Trigonal KRbHg7 from first principles

KRbHg7 was built from Rb2Hg7 (P-3m1) by replacing 50% of the Rb by K in an ordered pattern.

We optimised the atoms and lattice with plane-wave PBEsol in GPAW, keeping the symmetry. For comparison we relaxed it with the machine-learned potential MACE-MPA-0 and optB86b-vdW (VASP).

Computing times, on virtual CPUs of a shared server
Method | k-points | One run
PBEsol (GPAW) | 6×6×5 | 2.2 min on 8 CPUs
optB86b-vdW (VASP) | 6×6×5 | not given
r2SCAN (Quantum ESPRESSO) | 6×6×5 | not given
MACE-MPA-0 | n/a | under 1 s on 1 CPU
One run is the wall time to compute the 9-atom cell from scratch, at fixed geometry with those k-points, plus any analysis of its bands, orbitals and charges, which differs between methods.

The density of states is a broadened average over interpolated bands, and can be 20% or more from the value at the Fermi level itself.

Property | PBEsol | MACE-MPA-0 | optB86b-vdW
Formation energy (eV/atom) | −0.224 | −0.222 | −0.236
Volume per atom (Å³) | 28.30 | 33.32 | 30.12
Bulk modulus (GPa) | n/a | 10 | n/a
Density of states within 0.4 eV of E_F (states/eV per atom) | 0.36 | n/a | 0.35

It has no band gap in PBEsol, and the states at the Fermi level are mainly Hg p and Hg s. Local-orbital PBEsol in the program SIESTA disagrees on the volume per atom, giving 23.60 Å³.

At 0 K, local-orbital PBEsol in the program SIESTA finds almost no stiffness against one strain.

The crystal is trigonal (P3m1). Its primitive cell in JSON:
{"lattice_angstrom": [[6.7609, 0.0, 0.0], [-3.3804, 5.8551, 0.0], [0.0, 0.0, 6.4347]], "species": ["K", "Rb", "Hg", "Hg", "Hg", "Hg", "Hg", "Hg", "Hg"], "fractional": [[0.3333, 0.6667, 0.8465], [0.6667, 0.3333, 0.1485], [0.181, 0.3619, 0.3356], [0.6381, 0.819, 0.3356], [0.181, 0.819, 0.3356], [0.8211, 0.6422, 0.665], [0.8211, 0.1789, 0.665], [0.3578, 0.1789, 0.665], [0.0, 0.0, 0.0031]]}